Relaxed structures: In5PAs2Sb2

Shear strain was applied to In5PAs2Sb2 between [100] and [001]. The strain is the decrease of the right angle between them, in hundredths of a radian. Indices refer to the conventional cell of the ordered crystal (Imm2). Only the atoms relaxed in the strained cells.

In5PAs2Sb2 (Imm2), +1.2% shear strain between [100] and [001], relaxed in r2SCAN:
{"group": "Cm", "cell": {"a": 7.606, "b": 22.059, "c": 4.417, "beta": 124.81}, "sites": [["As", "4b", 0.4995, 0.3013, 0.0003], ["In", "2a", 0.2282, 0, 0.7256], ["In", "4b", 0.2383, 0.2069, 0.7366], ["In", "4b", 0.2723, 0.4036, 0.772], ["P", "2a", 0.0044, 0, 0.0045], ["Sb", "4b", 0.4985, 0.1019, 0.0011]]}

In5PAs2Sb2 (Imm2), +1.2% shear strain between [100] and [001], relaxed in PBEsol:
{"group": "Cm", "cell": {"a": 7.569, "b": 21.953, "c": 4.397, "beta": 124.83}, "sites": [["As", "4b", 0.4996, 0.3016, 0.0005], ["In", "2a", 0.2281, 0, 0.7255], ["In", "4b", 0.2382, 0.2071, 0.7364], ["In", "4b", 0.2722, 0.4039, 0.7718], ["P", "2a", 0.0051, 0, 0.0053], ["Sb", "4b", 0.4983, 0.1021, 0.0009]]}

In5PAs2Sb2 (Imm2), +2.4% shear strain between [100] and [001], relaxed in r2SCAN:
{"group": "Cm", "cell": {"a": 7.563, "b": 22.059, "c": 4.418, "beta": 124.35}, "sites": [["As", "4b", 0.4995, 0.3013, 0.0012], ["In", "2a", 0.2282, 0, 0.7233], ["In", "4b", 0.2384, 0.2069, 0.7349], ["In", "4b", 0.2724, 0.4036, 0.7715], ["P", "2a", 0.0044, 0, 0.0047], ["Sb", "4b", 0.4984, 0.1019, 0.0035]]}

In5PAs2Sb2 (Imm2), +2.4% shear strain between [100] and [001], relaxed in PBEsol:
{"group": "Cm", "cell": {"a": 7.526, "b": 21.953, "c": 4.397, "beta": 124.37}, "sites": [["As", "4b", 0.0004, 0.1984, 0.9987], ["In", "2a", 0.2718, 0.5, 0.277], ["In", "4b", 0.2277, 0.0961, 0.2286], ["In", "4b", 0.2617, 0.2929, 0.2654], ["P", "2a", 0.4949, 0.5, 0.9945], ["Sb", "4b", 0.0018, 0.3979, 0.9965]]}

In5PAs2Sb2 (Imm2), +3.6% shear strain between [100] and [001], relaxed in r2SCAN:
{"group": "Cm", "cell": {"a": 7.52, "b": 22.059, "c": 4.418, "beta": 123.89}, "sites": [["As", "4b", 0.0006, 0.1987, 0.998], ["In", "2a", 0.2717, 0.5, 0.2789], ["In", "4b", 0.2276, 0.0964, 0.2291], ["In", "4b", 0.2615, 0.2931, 0.2667], ["P", "2a", 0.4956, 0.5, 0.995], ["Sb", "4b", 0.0017, 0.3981, 0.9943]]}

In5PAs2Sb2 (Imm2), +3.6% shear strain between [100] and [001], relaxed in PBEsol:
{"group": "Cm", "cell": {"a": 7.483, "b": 21.953, "c": 4.398, "beta": 123.91}, "sites": [["As", "4b", 0.4995, 0.3016, 0.002], ["In", "2a", 0.2283, 0, 0.7206], ["In", "4b", 0.2384, 0.2071, 0.7328], ["In", "4b", 0.2723, 0.4039, 0.771], ["P", "2a", 0.0051, 0, 0.0056], ["Sb", "4b", 0.4981, 0.1021, 0.0061]]}
